Monoclinic ScNbS2Se2 from first principles

The starting structure is that of TaS2 (R-3m), with Ta replaced by equal parts of Sc and Nb and half of the S replaced by Se in one ordered arrangement.

We optimised the atoms and lattice with plane-wave PBE+D3(BJ) in VASP, keeping the symmetry.

Computing times, on virtual CPUs of a shared server
Method | k-points | One run
PBE+D3(BJ) (VASP) | 12×7×12 | 4 min on 8 CPUs
One run is the wall time to compute the 6-atom cell from scratch, at fixed geometry with those k-points, plus any analysis of its bands, orbitals and charges, which differs between methods.

The density of states is a broadened average over interpolated bands, and can be 20% or more from the value at the Fermi level itself. The formation energy's elemental references include the S8 molecule.

Formation energy (eV/atom): PBE+D3(BJ) gives −1.203
Volume per atom (Å³): PBE+D3(BJ) gives 22.10
Density of states at E_F (states/eV per atom): PBE+D3(BJ) gives 0.22

It has no band gap in PBE+D3(BJ), and the states at the Fermi level are mainly Nb d and Se p.

The crystal is monoclinic (C2/m). Its primitive cell in POSCAR format:
ScNbS2Se2
1.0
0 3.5129 0
-0.8148 0 6.1958
6.0898 -1.7564 0.0263
S Sc Se Nb
2 1 2 1
Direct
0.1178 0.3683 0.2356
0.8822 0.6317 0.7644
0 0 0
0.3652 0.1488 0.7305
0.6348 0.8512 0.2695
0.5 0.5 0